Relaxed structures: Mo3S2Se4

In Mo3S2Se4, every Mo atom was replaced by V or W. Each began in the structure of Mo3S2Se4, and the atoms and the lattice relaxed within its symmetry.

Mo3S2Se4 (P3m1), unstable to distortion according to a learned potential, relaxed in r2SCAN+D3(BJ) (VASP):
{"group": "P3m1", "cell": {"a": 3.256, "c": 19.779}, "sites": [["Mo", "1a", 0, 0, 0.3471], ["Mo", "1a", 0, 0, 0.998], ["Mo", "1b", "1/3", "2/3", 0.6668], ["S", "1b", "1/3", "2/3", 0.2699], ["S", "1b", "1/3", "2/3", 0.4243], ["Se", "1a", 0, 0, 0.5822], ["Se", "1a", 0, 0, 0.7515], ["Se", "1b", "1/3", "2/3", 0.0826], ["Se", "1b", "1/3", "2/3", 0.9133]]}

Mo3S2Se4 (P3m1), unstable to distortion according to a learned potential, relaxed in rev-vdW-DF2 (VASP):
{"group": "P3m1", "cell": {"a": 3.255, "c": 19.814}, "sites": [["Mo", "1a", 0, 0, 0.3474], ["Mo", "1a", 0, 0, 0.9977], ["Mo", "1b", "1/3", "2/3", 0.6667], ["S", "1b", "1/3", "2/3", 0.2697], ["S", "1b", "1/3", "2/3", 0.4253], ["Se", "1a", 0, 0, 0.5812], ["Se", "1a", 0, 0, 0.7522], ["Se", "1b", "1/3", "2/3", 0.0832], ["Se", "1b", "1/3", "2/3", 0.9122]]}

V3S2Se4 (P3m1), spin-polarized, unstable to distortion according to a learned potential, relaxed in rev-vdW-DF2 (VASP):
{"group": "P3m1", "cell": {"a": 3.262, "c": 19.028}, "sites": [["S", "1b", "1/3", "2/3", 0.2692], ["S", "1b", "1/3", "2/3", 0.4222], ["Se", "1a", 0, 0, 0.5814], ["Se", "1a", 0, 0, 0.7507], ["Se", "1b", "1/3", "2/3", 0.0849], ["Se", "1b", "1/3", "2/3", 0.9155], ["V", "1a", 0, 0, 0.0003], ["V", "1a", 0, 0, 0.3455], ["V", "1b", "1/3", "2/3", 0.666]]}

W3S2Se4 (P3m1), unstable to distortion according to a learned potential, relaxed in rev-vdW-DF2 (VASP):
{"group": "P3m1", "cell": {"a": 3.255, "c": 19.901}, "sites": [["S", "1b", "1/3", "2/3", 0.2695], ["S", "1b", "1/3", "2/3", 0.4251], ["Se", "1a", 0, 0, 0.5812], ["Se", "1a", 0, 0, 0.7525], ["Se", "1b", "1/3", "2/3", 0.0834], ["Se", "1b", "1/3", "2/3", 0.9121], ["W", "1a", 0, 0, 0.3473], ["W", "1a", 0, 0, 0.9978], ["W", "1b", "1/3", "2/3", 0.6668]]}

V3S2Se4 (P3m1), held on the lattice of Mo3S2Se4, spin-polarized, relaxed in r2SCAN+D3(BJ) (VASP):
{"group": "P3m1", "cell": {"a": 3.256, "c": 19.788}, "sites": [["S", "1b", "1/3", "2/3", 0.2735], ["S", "1b", "1/3", "2/3", 0.4213], ["Se", "1a", 0, 0, 0.5856], ["Se", "1a", 0, 0, 0.7476], ["Se", "1b", "1/3", "2/3", 0.079], ["Se", "1b", "1/3", "2/3", 0.9169], ["V", "1a", 0, 0, 0.3474], ["V", "1a", 0, 0, 0.9979], ["V", "1b", "1/3", "2/3", 0.6666]]}

V3S2Se4 (P3m1), held on the lattice of Mo3S2Se4, spin-polarized, relaxed in rev-vdW-DF2 (VASP):
{"group": "P3m1", "cell": {"a": 3.255, "c": 19.826}, "sites": [["S", "1b", "1/3", "2/3", 0.2744], ["S", "1b", "1/3", "2/3", 0.4222], ["Se", "1a", 0, 0, 0.5843], ["Se", "1a", 0, 0, 0.7477], ["Se", "1b", "1/3", "2/3", 0.0794], ["Se", "1b", "1/3", "2/3", 0.916], ["V", "1a", 0, 0, 0.3483], ["V", "1a", 0, 0, 0.9976], ["V", "1b", "1/3", "2/3", 0.6659]]}
